Relaxed structures: Nb4AsP3

A uniaxial stress strained Nb4AsP3 along [010]. Positive strain is tensile. Indices refer to the conventional cell of the ordered crystal (C2). On the tetragonal axes of the simpler crystal in which P and As aren't told apart, [010] is of the type <001>. The atoms and the rest of the lattice relaxed, so that the only stress is the imposed one.

Nb4AsP3 (C2), -2.4% uniaxial strain along [010], relaxed in PBE (Quantum ESPRESSO):
{"group": "C2", "cell": {"a": 4.809, "b": 11.229, "c": 4.809, "beta": 90.56}, "sites": [["As", "2a", 0, 0.4169, 0], ["Nb", "2a", 0, 0.0013, 0], ["Nb", "2b", 0, 0.5014, 0.5], ["Nb", "4c", 0.244, 0.747, 0.2557], ["P", "2b", 0, 0.9192, 0.5], ["P", "4c", 0.2478, 0.1684, 0.2478]]}

Nb4AsP3 (C2), -1.2% uniaxial strain along [010], relaxed in PBE (Quantum ESPRESSO):
{"group": "C2", "cell": {"a": 4.794, "b": 11.367, "c": 4.794, "beta": 90.5}, "sites": [["As", "2a", 0, 0.4164, 0], ["Nb", "2a", 0, 0.0017, 0], ["Nb", "2b", 0, 0.5019, 0.5], ["Nb", "4c", 0.2441, 0.7473, 0.2558], ["P", "2b", 0, 0.9188, 0.5], ["P", "4c", 0.2479, 0.168, 0.2479]]}

Nb4AsP3 (C2), +1.2% uniaxial strain along [010], relaxed in PBE (Quantum ESPRESSO):
{"group": "C2", "cell": {"a": 4.764, "b": 11.643, "c": 4.764, "beta": 90.4}, "sites": [["As", "2a", 0, 0.4156, 0], ["Nb", "2a", 0, 0.0025, 0], ["Nb", "2b", 0, 0.5028, 0.5], ["Nb", "4c", 0.2445, 0.7479, 0.2554], ["P", "2b", 0, 0.9182, 0.5], ["P", "4c", 0.2481, 0.1672, 0.248]]}

Nb4AsP3 (C2), +2.4% uniaxial strain along [010], relaxed in PBE (Quantum ESPRESSO):
{"group": "C2", "cell": {"a": 4.749, "b": 11.781, "c": 4.749, "beta": 90.33}, "sites": [["As", "2a", 0, 0.4152, 0], ["Nb", "2a", 0, 0.0029, 0], ["Nb", "2b", 0, 0.5033, 0.5], ["Nb", "4c", 0.2447, 0.7482, 0.2553], ["P", "2b", 0, 0.918, 0.5], ["P", "4c", 0.2481, 0.1669, 0.248]]}

Nb4AsP3 (C2), +2.4% uniaxial strain along [010], other dimensions held, relaxed in PBE (Quantum ESPRESSO):
{"group": "C2", "cell": {"a": 4.779, "b": 11.781, "c": 4.779, "beta": 90.45}, "sites": [["As", "2a", 0, 0.4154, 0], ["Nb", "2a", 0, 0.0027, 0], ["Nb", "2b", 0, 0.5031, 0.5], ["Nb", "4c", 0.2446, 0.7481, 0.2554], ["P", "2b", 0, 0.9181, 0.5], ["P", "4c", 0.2481, 0.167, 0.248]]}
